Relaxed structures: MnFe2Si

In MnFe2Si, one Si atom in 8 was replaced by Na or Nb. All runs used one cell of 32 atoms, in which the atoms and the lattice relaxed.

Na substituting for Si in MnFe2Si (Fm-3m), 1 in 8, spin-polarized, relaxed in PBEsol:
{"group": "Fm-3m", "cell": {"a": 11.09}, "sites": [["Fe", "32f", 0.1239, 0.1239, 0.1239], ["Fe", "32f", 0.131, 0.131, 0.369], ["Mn", "8c", 0.25, 0.25, 0.25], ["Mn", "24e", 0, 0, 0.2515], ["Na", "4b", 0, 0, 0.5], ["Si", "4a", 0, 0, 0], ["Si", "24d", 0, 0.25, 0.25]]}

Nb substituting for Si in MnFe2Si (Fm-3m), 1 in 8, spin-polarized, relaxed in PBEsol:
{"group": "Fm-3m", "cell": {"a": 11.125}, "sites": [["Fe", "32f", 0.124, 0.124, 0.124], ["Fe", "32f", 0.1286, 0.1286, 0.3714], ["Mn", "8c", 0.25, 0.25, 0.25], ["Mn", "24e", 0, 0, 0.2492], ["Nb", "4b", 0, 0, 0.5], ["Si", "4a", 0, 0, 0], ["Si", "24d", 0, 0.25, 0.25]]}
